Relaxed structures: HgCr2S4

A uniaxial stress strained HgCr2S4 along [110]. Positive strain is tensile. Indices refer to the conventional cell of the ordered crystal (Fd-3m). The atoms and the rest of the lattice relaxed, so that the only stress is the imposed one.

HgCr2S4 (Fd-3m), -1% uniaxial strain along [110], spin-polarized, relaxed in PBEsol (VASP):
{"group": "Imma", "cell": {"a": 7.118, "b": 7.198, "c": 10.226}, "sites": [["Cr", "4b", 0, 0, 0.5], ["Cr", "4c", 0.25, 0.25, 0.25], ["Hg", "4e", 0, 0.25, 0.8733], ["S", "8h", 0, 0.0324, 0.268], ["S", "8i", 0.2178, 0.25, 0.4822]]}

HgCr2S4 (Fd-3m), -2% uniaxial strain along [110], spin-polarized, relaxed in PBEsol (VASP):
{"group": "Imma", "cell": {"a": 7.046, "b": 7.206, "c": 10.283}, "sites": [["Cr", "4b", 0, 0, 0.5], ["Cr", "4c", 0.25, 0.25, 0.25], ["Hg", "4e", 0, 0.25, 0.8716], ["S", "8h", 0, 0.0313, 0.2692], ["S", "8i", 0.2192, 0.25, 0.4812]]}

HgCr2S4 (Fd-3m), -3% uniaxial strain along [110], spin-polarized, relaxed in PBEsol (VASP):
{"group": "Imma", "cell": {"a": 6.974, "b": 7.215, "c": 10.339}, "sites": [["Cr", "4b", 0, 0, 0.5], ["Cr", "4c", 0.25, 0.25, 0.25], ["Hg", "4e", 0, 0.25, 0.8698], ["S", "8h", 0, 0.0301, 0.2705], ["S", "8i", 0.2206, 0.25, 0.4803]]}

HgCr2S4 (Fd-3m), -3% uniaxial strain along [110], other dimensions held, spin-polarized, relaxed in PBEsol (VASP):
{"group": "Imma", "cell": {"a": 6.974, "b": 7.19, "c": 10.168}, "sites": [["Cr", "4b", 0, 0, 0.5], ["Cr", "4c", 0.25, 0.25, 0.25], ["Hg", "4e", 0, 0.25, 0.8701], ["S", "8h", 0, 0.0313, 0.2686], ["S", "8i", 0.2193, 0.25, 0.4821]]}
